Relaxed structures: Co2PtNi2Al5

One point defect at a time was put into Co2PtNi2Al5: Al vacancy (next to 4 Co and 4 Ni); Al vacancy (next to 8 Co); Pt-on-Al antisite (next to 5 Al, 4 Ni and 4 Pt). The perfect cell has 40 atoms. Its lattice was held, and the atoms relaxed.

A neutral Al vacancy (next to 4 Co and 4 Ni) in Co2PtNi2Al5 (P4mm), 40-atom cell, relaxed in r2SCAN:
{"group": "I4mm", "cell": {"a": 5.694, "c": 29.796}, "sites": [["Al", "2a", 0, 0, 0.0065], ["Al", "2a", 0, 0, 0.0988], ["Al", "2a", 0, 0, 0.1932], ["Al", "2a", 0, 0, 0.2917], ["Al", "2a", 0, 0, 0.4101], ["Al", "2a", 0, 0, 0.5066], ["Al", "2a", 0, 0, 0.6945], ["Al", "2a", 0, 0, 0.7915], ["Al", "2a", 0, 0, 0.91], ["Al", "4b", 0, 0.5, 0.0057], ["Al", "4b", 0, 0.5, 0.0985], ["Al", "4b", 0, 0.5, 0.1943], ["Al", "4b", 0, 0.5, 0.2916], ["Al", "4b", 0, 0.5, 0.4099], ["Co", "8c", 0.2481, 0.2481, 0.5529], ["Co", "8c", 0.2499, 0.2499, 0.9571], ["Ni", "8c", 0.2454, 0.2454, 0.6458], ["Ni", "8c", 0.249, 0.249, 0.242], ["Pt", "8c", 0.2499, 0.2499, 0.8518]]}

A neutral Al vacancy (next to 4 Co and 4 Ni) in Co2PtNi2Al5 (P4mm), 40-atom cell, relaxed in PBEsol:
{"group": "I4mm", "cell": {"a": 5.676, "c": 29.926}, "sites": [["Al", "2a", 0, 0, 0.0068], ["Al", "2a", 0, 0, 0.0986], ["Al", "2a", 0, 0, 0.1929], ["Al", "2a", 0, 0, 0.2917], ["Al", "2a", 0, 0, 0.4103], ["Al", "2a", 0, 0, 0.5064], ["Al", "2a", 0, 0, 0.6944], ["Al", "2a", 0, 0, 0.7914], ["Al", "2a", 0, 0, 0.9101], ["Al", "4b", 0, 0.5, 0.0057], ["Al", "4b", 0, 0.5, 0.0985], ["Al", "4b", 0, 0.5, 0.1942], ["Al", "4b", 0, 0.5, 0.2916], ["Al", "4b", 0, 0.5, 0.41], ["Co", "8c", 0.2468, 0.2468, 0.5532], ["Co", "8c", 0.2497, 0.2497, 0.9572], ["Ni", "8c", 0.2447, 0.2447, 0.6457], ["Ni", "8c", 0.2488, 0.2488, 0.2421], ["Pt", "8c", 0.2499, 0.2499, 0.8514]]}

A neutral Al vacancy (next to 8 Co) in Co2PtNi2Al5 (P4mm), 40-atom cell, relaxed in r2SCAN:
{"group": "I4mm", "cell": {"a": 5.694, "c": 29.796}, "sites": [["Al", "2a", 0, 0, 0.0043], ["Al", "2a", 0, 0, 0.0965], ["Al", "2a", 0, 0, 0.195], ["Al", "2a", 0, 0, 0.2929], ["Al", "2a", 0, 0, 0.412], ["Al", "2a", 0, 0, 0.5964], ["Al", "2a", 0, 0, 0.6949], ["Al", "2a", 0, 0, 0.7929], ["Al", "2a", 0, 0, 0.9115], ["Al", "4b", 0, 0.5, 0.0041], ["Al", "4b", 0, 0.5, 0.0973], ["Al", "4b", 0, 0.5, 0.1951], ["Al", "4b", 0, 0.5, 0.2928], ["Al", "4b", 0, 0.5, 0.4108], ["Co", "8c", 0.2481, 0.2481, 0.5509], ["Co", "8c", 0.2489, 0.2489, 0.4568], ["Ni", "8c", 0.2499, 0.2499, 0.146], ["Ni", "8c", 0.25, 0.25, 0.7433], ["Pt", "8c", 0.25, 0.25, 0.3528]]}

A neutral Al vacancy (next to 8 Co) in Co2PtNi2Al5 (P4mm), 40-atom cell, relaxed in PBEsol:
{"group": "I4mm", "cell": {"a": 5.676, "c": 29.926}, "sites": [["Al", "2a", 0, 0, 0.0043], ["Al", "2a", 0, 0, 0.0961], ["Al", "2a", 0, 0, 0.195], ["Al", "2a", 0, 0, 0.293], ["Al", "2a", 0, 0, 0.4118], ["Al", "2a", 0, 0, 0.5965], ["Al", "2a", 0, 0, 0.6948], ["Al", "2a", 0, 0, 0.7929], ["Al", "2a", 0, 0, 0.912], ["Al", "4b", 0, 0.5, 0.0041], ["Al", "4b", 0, 0.5, 0.0971], ["Al", "4b", 0, 0.5, 0.195], ["Al", "4b", 0, 0.5, 0.2929], ["Al", "4b", 0, 0.5, 0.4109], ["Co", "8c", 0.2469, 0.2469, 0.5507], ["Co", "8c", 0.2476, 0.2476, 0.4571], ["Ni", "8c", 0.2496, 0.2496, 0.146], ["Ni", "8c", 0.25, 0.25, 0.7434], ["Pt", "8c", 0.2499, 0.2499, 0.8526]]}

A neutral Pt-on-Al antisite (next to 5 Al, 4 Ni and 4 Pt) in Co2PtNi2Al5 (P4mm), 40-atom cell, relaxed in r2SCAN:
{"group": "I4mm", "cell": {"a": 5.694, "c": 29.796}, "sites": [["Al", "2a", 0, 0, 0.0045], ["Al", "2a", 0, 0, 0.0985], ["Al", "2a", 0, 0, 0.1981], ["Al", "2a", 0, 0, 0.4104], ["Al", "2a", 0, 0, 0.5046], ["Al", "2a", 0, 0, 0.5988], ["Al", "2a", 0, 0, 0.692], ["Al", "2a", 0, 0, 0.7943], ["Al", "2a", 0, 0, 0.9094], ["Al", "4b", 0, 0.5, 0.0046], ["Al", "4b", 0, 0.5, 0.0987], ["Al", "4b", 0, 0.5, 0.1941], ["Al", "4b", 0, 0.5, 0.292], ["Al", "4b", 0, 0.5, 0.4105], ["Co", "8c", 0.2498, 0.2498, 0.5519], ["Co", "8c", 0.2499, 0.2499, 0.9572], ["Ni", "8c", 0.2345, 0.2345, 0.7406], ["Ni", "8c", 0.2464, 0.2464, 0.1459], ["Pt", "2a", 0, 0, 0.288], ["Pt", "8c", 0.2499, 0.2499, 0.8546]]}

A neutral Pt-on-Al antisite (next to 5 Al, 4 Ni and 4 Pt) in Co2PtNi2Al5 (P4mm), 40-atom cell, relaxed in PBEsol:
{"group": "I4mm", "cell": {"a": 5.676, "c": 29.926}, "sites": [["Al", "2a", 0, 0, 0.0045], ["Al", "2a", 0, 0, 0.0982], ["Al", "2a", 0, 0, 0.1984], ["Al", "2a", 0, 0, 0.4105], ["Al", "2a", 0, 0, 0.5045], ["Al", "2a", 0, 0, 0.5988], ["Al", "2a", 0, 0, 0.6919], ["Al", "2a", 0, 0, 0.7946], ["Al", "2a", 0, 0, 0.9094], ["Al", "4b", 0, 0.5, 0.0046], ["Al", "4b", 0, 0.5, 0.0985], ["Al", "4b", 0, 0.5, 0.1942], ["Al", "4b", 0, 0.5, 0.2922], ["Al", "4b", 0, 0.5, 0.4105], ["Co", "8c", 0.2497, 0.2497, 0.5519], ["Co", "8c", 0.2498, 0.2498, 0.9571], ["Ni", "8c", 0.2344, 0.2344, 0.7409], ["Ni", "8c", 0.246, 0.246, 0.1461], ["Pt", "2a", 0, 0, 0.2882], ["Pt", "8c", 0.2497, 0.2497, 0.3542]]}
